Relaxed structures: NaO

One point defect at a time was put into NaO: Na vacancy (site 2 of 2); Cu interstitial; He interstitial. The perfect cell has 32 atoms. Its lattice was held, and the atoms relaxed.

NaO (P63/mmc), relaxed in LDA+U (our DFT code):
{"group": "P6_3/mmc", "cell": {"a": 3.62, "c": 8.123}, "sites": [["Na", "2a", 0, 0, 0], ["Na", "2c", "1/3", "2/3", 0.25], ["O", "4f", "1/3", "2/3", 0.6563]]}

A neutral Na vacancy (site 2 of 2) in NaO (P63/mmc), 32-atom cell, spin-polarized, relaxed in r2SCAN (our DFT code):
{"group": "P-6m2", "cell": {"a": 7.359, "c": 8.325}, "sites": [["Na", "1f", "2/3", "1/3", 0.5], ["Na", "2h", "1/3", "2/3", 0.2563], ["Na", "3j", 0.5031, 0.0061, 0], ["Na", "3k", 0.1662, 0.3325, 0.5], ["Na", "6n", 0.3181, 0.1591, 0.24], ["O", "2g", 0, 0, 0.4076], ["O", "2i", "2/3", "1/3", 0.0934], ["O", "6n", 0.0025, 0.5013, 0.4069], ["O", "6n", 0.1704, 0.3408, 0.088]]}

A neutral Na vacancy (site 2 of 2) in NaO (P63/mmc), 32-atom cell, spin-polarized, relaxed in PBEsol (VASP):
{"group": "P-6m2", "cell": {"a": 7.406, "c": 8.339}, "sites": [["Na", "1f", "2/3", "1/3", 0.5], ["Na", "2h", "1/3", "2/3", 0.2554], ["Na", "3j", 0.5027, 0.0053, 0], ["Na", "3k", 0.1663, 0.3326, 0.5], ["Na", "6n", 0.3167, 0.1584, 0.2383], ["O", "2g", 0, 0, 0.4081], ["O", "2i", "2/3", "1/3", 0.093], ["O", "6n", 0.0027, 0.5014, 0.4074], ["O", "6n", 0.1703, 0.3406, 0.0884]]}

A neutral Na vacancy (site 2 of 2) in NaO (P63/mmc), 32-atom cell, spin-polarized, relaxed in LDA+U (our DFT code):
{"group": "P-6m2", "cell": {"a": 7.24, "c": 8.123}, "sites": [["Na", "1f", "2/3", "1/3", 0.5], ["Na", "2h", "1/3", "2/3", 0.2546], ["Na", "3j", 0.5026, 0.0052, 0], ["Na", "3k", 0.1664, 0.3328, 0.5], ["Na", "6n", 0.3172, 0.1586, 0.2389], ["O", "2g", 0, 0, 0.4073], ["O", "2i", "2/3", "1/3", 0.094], ["O", "6n", 0.0023, 0.5011, 0.4064], ["O", "6n", 0.1698, 0.3396, 0.0893]]}

A neutral Na vacancy (site 2 of 2) in NaO (P63/mmc), 32-atom cell, spin-polarized, relaxed in r2SCAN+D3(BJ) (our DFT code):
{"group": "P-6m2", "cell": {"a": 7.316, "c": 8.211}, "sites": [["Na", "1f", "2/3", "1/3", 0.5], ["Na", "2h", "1/3", "2/3", 0.2558], ["Na", "3j", 0.503, 0.006, 0], ["Na", "3k", 0.1663, 0.3325, 0.5], ["Na", "6n", 0.3184, 0.1592, 0.2401], ["O", "2g", 0, 0, 0.4065], ["O", "2i", "2/3", "1/3", 0.0946], ["O", "6n", 0.0022, 0.5011, 0.4057], ["O", "6n", 0.17, 0.3399, 0.0892]]}

A neutral Cu interstitial in NaO (P63/mmc), 32-atom cell, spin-polarized, relaxed in r2SCAN (our DFT code):
33
Lattice="7.3594 0 0 -3.6797 6.3734 0 0 0 8.3246" pbc="T T T"
O 1.729 0.998 0.674
O 0.085 4.298 1.205
O 5.446 1.035 1.297
O 3.619 4.198 1.297
Na -0.175 2.233 1.752
Na -1.834 5.105 1.752
Na 1.851 5.318 2.065
Na 3.982 2.299 2.337
Cu 1.896 1.095 2.367
O 5.653 1.035 2.837
O -0.008 4.244 2.753
O 3.723 4.378 2.837
O 1.99 1.149 4.044
Na 0.009 0.005 4.229
Na -1.697 3.269 4.256
Na 1.723 3.313 4.278
Na 0.051 6.209 4.278
O 3.844 2.219 5.466
O 1.807 5.292 5.501
O -0.107 2.195 5.562
O -1.832 5.184 5.562
Na 5.515 1.018 6.226
Na 3.639 4.267 6.226
Na 1.782 1.029 6.286
Na -0.013 4.241 6.444
O 3.685 2.127 6.944
O 1.828 5.304 7.04
O -0.118 2.124 7.088
O -1.899 5.209 7.088
Na 5.383 3.108 8.161
Na 3.595 6.325 8.243
Na 3.676 0.054 8.297
Na 1.885 3.157 8.297

A neutral Cu interstitial in NaO (P63/mmc), 32-atom cell, spin-polarized, relaxed in PBEsol (VASP):
33
Lattice="7.4056 0 0 -3.7028 6.4135 0 0 0 8.3392" pbc="T T T"
O 1.746 1.008 0.623
O 0.09 4.328 1.219
O 5.48 1.047 1.308
O 3.647 4.223 1.308
Na -0.19 2.258 1.787
Na -1.842 5.12 1.787
Na 1.87 5.355 2.075
Cu 1.866 1.077 2.336
Na 3.962 2.287 2.342
O 5.666 1.046 2.848
O 0.006 4.279 2.766
O 3.739 4.384 2.848
O 1.967 1.136 4.03
Na 0.003 0.002 4.213
Na -1.711 3.288 4.262
Na 1.75 3.318 4.263
Na 0.046 6.27 4.263
O 3.871 2.235 5.488
O 1.82 5.326 5.505
O -0.104 2.216 5.578
O -1.835 5.215 5.578
Na 5.551 1.022 6.229
Na 3.661 4.296 6.229
Na 1.816 1.048 6.295
Na 0.005 4.279 6.455
O 3.731 2.154 6.973
O 1.849 5.343 7.046
O -0.12 2.148 7.089
O -1.902 5.235 7.089
Na 5.417 3.128 8.188
Na 3.713 0.065 8.335
Na 1.913 3.183 8.335
Na 3.617 6.364 8.271

A neutral Cu interstitial in NaO (P63/mmc), 32-atom cell, spin-polarized, relaxed in LDA+U (our DFT code):
33
Lattice="7.2402 0 0 -3.6201 6.2702 0 0 0 8.1231" pbc="T T T"
Na 3.707 0.13 0.032
Na 1.967 3.145 0.032
O 1.703 0.983 0.511
O 0.225 4.31 1.142
O 5.324 1.08 1.336
O 3.598 4.07 1.336
Na -0.135 2.244 1.531
Na -1.745 5.031 1.531
Na 1.914 5.285 2.112
Cu 1.85 1.068 2.233
O 0.05 4.209 2.643
Na 3.868 2.233 2.678
O 5.675 1.104 2.807
O 3.794 4.363 2.807
O 1.995 1.152 3.944
Na 0.085 0.049 4.067
Na -1.544 3.289 4.092
Na 1.561 3.228 4.175
Na -0.044 6.008 4.175
O 3.87 2.235 5.194
O 1.677 5.148 5.36
O -0.113 2.16 5.484
O -1.806 5.093 5.484
Na 5.402 0.948 5.942
Na 3.522 4.204 5.942
Na 1.691 0.976 6.224
Na -0.062 4.144 6.477
O 3.594 2.075 6.601
O 1.776 5.206 6.869
O -0.255 2.041 6.957
O -1.98 5.028 6.957
Na 5.092 2.94 8.009
Na 3.475 6.186 8.067

A neutral Cu interstitial in NaO (P63/mmc), 32-atom cell, spin-polarized, relaxed in r2SCAN+D3(BJ) (our DFT code):
33
Lattice="7.3164 0 0 -3.6582 6.3362 0 0 0 8.2115" pbc="T T T"
O 1.719 0.992 0.585
O 0.2 4.34 1.155
O 5.364 1.078 1.334
O 3.615 4.107 1.334
Na -0.162 2.262 1.562
Na -1.78 5.065 1.562
Na 1.909 5.326 2.112
Cu 1.88 1.086 2.278
Na 3.949 2.28 2.651
O 0.033 4.243 2.685
O 5.728 1.09 2.832
O 3.808 4.415 2.832
O 1.991 1.149 3.961
Na 0.048 0.028 4.158
Na -1.571 3.317 4.169
Na 1.622 3.271 4.243
Na -0.014 6.106 4.243
O 3.865 2.232 5.245
O 1.746 5.232 5.408
O -0.092 2.186 5.53
O -1.811 5.163 5.53
Na 5.467 0.995 6.041
Na 3.595 4.237 6.041
Na 1.703 0.983 6.273
Na -0.049 4.196 6.502
O 3.611 2.085 6.698
O 1.812 5.27 6.941
O -0.217 2.079 7.048
O -1.967 5.109 7.048
Na 5.176 2.988 8.067
Na 3.522 6.258 8.145
Na 3.713 0.102 8.201
Na 1.945 3.165 8.201

A neutral He interstitial in NaO (P63/mmc), 32-atom cell, relaxed in r2SCAN (our DFT code):
{"group": "P-6m2", "cell": {"a": 7.359, "c": 8.325}, "sites": [["He", "1a", 0, 0, 0], ["Na", "1d", "1/3", "2/3", 0.5], ["Na", "1e", "2/3", "1/3", 0], ["Na", "2g", 0, 0, 0.2578], ["Na", "3j", 0.1673, 0.3347, 0], ["Na", "3k", 0.3351, 0.1676, 0.5], ["Na", "6n", 0.5008, 0.0017, 0.2488], ["O", "2h", "1/3", "2/3", 0.093], ["O", "2i", "2/3", "1/3", 0.407], ["O", "6n", 0.1663, 0.3325, 0.407], ["O", "6n", 0.3397, 0.1699, 0.0928]]}

A neutral He interstitial in NaO (P63/mmc), 32-atom cell, relaxed in PBEsol (VASP):
{"group": "P-6m2", "cell": {"a": 7.406, "c": 8.339}, "sites": [["He", "1a", 0, 0, 0], ["Na", "1d", "1/3", "2/3", 0.5], ["Na", "1e", "2/3", "1/3", 0], ["Na", "2g", 0, 0, 0.2589], ["Na", "3j", 0.1675, 0.335, 0], ["Na", "3k", 0.3354, 0.1677, 0.5], ["Na", "6n", 0.5009, 0.0017, 0.2487], ["O", "2h", "1/3", "2/3", 0.0928], ["O", "2i", "2/3", "1/3", 0.4072], ["O", "6n", 0.1662, 0.3325, 0.4073], ["O", "6n", 0.3395, 0.1697, 0.0925]]}

A neutral He interstitial in NaO (P63/mmc), 32-atom cell, relaxed in LDA+U (our DFT code):
{"group": "P-6m2", "cell": {"a": 7.24, "c": 8.123}, "sites": [["He", "1a", 0, 0, 0], ["Na", "1d", "1/3", "2/3", 0.5], ["Na", "1e", "2/3", "1/3", 0], ["Na", "2g", 0, 0, 0.2582], ["Na", "3j", 0.1673, 0.3346, 0], ["Na", "3k", 0.3351, 0.1676, 0.5], ["Na", "6n", 0.5007, 0.0014, 0.2489], ["O", "2h", "1/3", "2/3", 0.0937], ["O", "2i", "2/3", "1/3", 0.4063], ["O", "6n", 0.1663, 0.3327, 0.4063], ["O", "6n", 0.3391, 0.1696, 0.0934]]}

A neutral He interstitial in NaO (P63/mmc), 32-atom cell, relaxed in r2SCAN+D3(BJ) (our DFT code):
{"group": "P-6m2", "cell": {"a": 7.316, "c": 8.211}, "sites": [["He", "1a", 0, 0, 0], ["Na", "1d", "1/3", "2/3", 0.5], ["Na", "1e", "2/3", "1/3", 0], ["Na", "2g", 0, 0, 0.2577], ["Na", "3j", 0.1673, 0.3347, 0], ["Na", "3k", 0.3351, 0.1675, 0.5], ["Na", "6n", 0.5007, 0.0015, 0.249], ["O", "2h", "1/3", "2/3", 0.0942], ["O", "2i", "2/3", "1/3", 0.4058], ["O", "6n", 0.1663, 0.3327, 0.4059], ["O", "6n", 0.3396, 0.1698, 0.094]]}
